Relaxed structures: MgGeN2

Biaxial strain was applied to MgGeN2 in the (0001) plane. Positive strain is tensile. Indices refer to the conventional cell of the ordered crystal (R3m). The atoms and the rest of the lattice relaxed, so that the only stress is the imposed one.

MgGeN2 (R3m), relaxed in PBE (VASP):
{"group": "R3m", "cell": {"a": 3.245, "c": 16.345}, "sites": [["Ge", "3a", 0, 0, 0.4916], ["Mg", "3a", 0, 0, 0.0043], ["N", "3a", 0, 0, 0.382], ["N", "3a", 0, 0, 0.8722]]}

MgGeN2 (R3m), -2.4% biaxial strain in the (0001) plane, relaxed in PBEsol (Quantum ESPRESSO):
{"group": "R3m", "cell": {"a": 3.123, "c": 16.355}, "sites": [["Ge", "3a", 0, 0, 0.5088], ["Mg", "3a", 0, 0, 0.9973], ["N", "3a", 0, 0, 0.1281], ["N", "3a", 0, 0, 0.6158]]}

MgGeN2 (R3m), -2.4% biaxial strain in the (0001) plane, relaxed in PBE (VASP):
{"group": "R3m", "cell": {"a": 3.167, "c": 16.499}, "sites": [["Ge", "3a", 0, 0, 0.5089], ["Mg", "3a", 0, 0, 0.9967], ["N", "3a", 0, 0, 0.1274], ["N", "3a", 0, 0, 0.617]]}

MgGeN2 (R3m), -1.2% biaxial strain in the (0001) plane, relaxed in PBEsol (Quantum ESPRESSO):
{"group": "R3m", "cell": {"a": 3.161, "c": 16.277}, "sites": [["Ge", "3a", 0, 0, 0.5085], ["Mg", "3a", 0, 0, 0.9968], ["N", "3a", 0, 0, 0.1284], ["N", "3a", 0, 0, 0.6163]]}

MgGeN2 (R3m), -1.2% biaxial strain in the (0001) plane, relaxed in PBE (VASP):
{"group": "R3m", "cell": {"a": 3.206, "c": 16.421}, "sites": [["Ge", "3a", 0, 0, 0.4913], ["Mg", "3a", 0, 0, 0.0038], ["N", "3a", 0, 0, 0.3825], ["N", "3a", 0, 0, 0.8724]]}

MgGeN2 (R3m), +1.2% biaxial strain in the (0001) plane, relaxed in PBEsol (Quantum ESPRESSO):
{"group": "R3m", "cell": {"a": 3.238, "c": 16.124}, "sites": [["Ge", "3a", 0, 0, 0.4919], ["Mg", "3a", 0, 0, 0.0042], ["N", "3a", 0, 0, 0.3826], ["N", "3a", 0, 0, 0.8712]]}

MgGeN2 (R3m), +1.2% biaxial strain in the (0001) plane, relaxed in PBE (VASP):
{"group": "R3m", "cell": {"a": 3.284, "c": 16.27}, "sites": [["Ge", "3a", 0, 0, 0.5082], ["Mg", "3a", 0, 0, 0.9953], ["N", "3a", 0, 0, 0.128], ["N", "3a", 0, 0, 0.6185]]}

MgGeN2 (R3m), +2.4% biaxial strain in the (0001) plane, relaxed in PBEsol (Quantum ESPRESSO):
{"group": "R3m", "cell": {"a": 3.276, "c": 16.049}, "sites": [["Ge", "3a", 0, 0, 0.5078], ["Mg", "3a", 0, 0, 0.9953], ["N", "3a", 0, 0, 0.129], ["N", "3a", 0, 0, 0.6179]]}

MgGeN2 (R3m), +2.4% biaxial strain in the (0001) plane, relaxed in PBE (VASP):
{"group": "R3m", "cell": {"a": 3.323, "c": 16.196}, "sites": [["Ge", "3a", 0, 0, 0.508], ["Mg", "3a", 0, 0, 0.9949], ["N", "3a", 0, 0, 0.1282], ["N", "3a", 0, 0, 0.619]]}

MgGeN2 (R3m), +2.4% biaxial strain in the (0001) plane, other dimensions held, relaxed in PBEsol (Quantum ESPRESSO):
{"group": "R3m", "cell": {"a": 3.276, "c": 16.201}, "sites": [["Ge", "3a", 0, 0, 0.5082], ["Mg", "3a", 0, 0, 0.9953], ["N", "3a", 0, 0, 0.1291], ["N", "3a", 0, 0, 0.6174]]}

MgGeN2 (R3m), +2.4% biaxial strain in the (0001) plane, other dimensions held, relaxed in PBE (VASP):
{"group": "R3m", "cell": {"a": 3.323, "c": 16.345}, "sites": [["Ge", "3a", 0, 0, 0.5083], ["Mg", "3a", 0, 0, 0.9949], ["N", "3a", 0, 0, 0.1283], ["N", "3a", 0, 0, 0.6185]]}
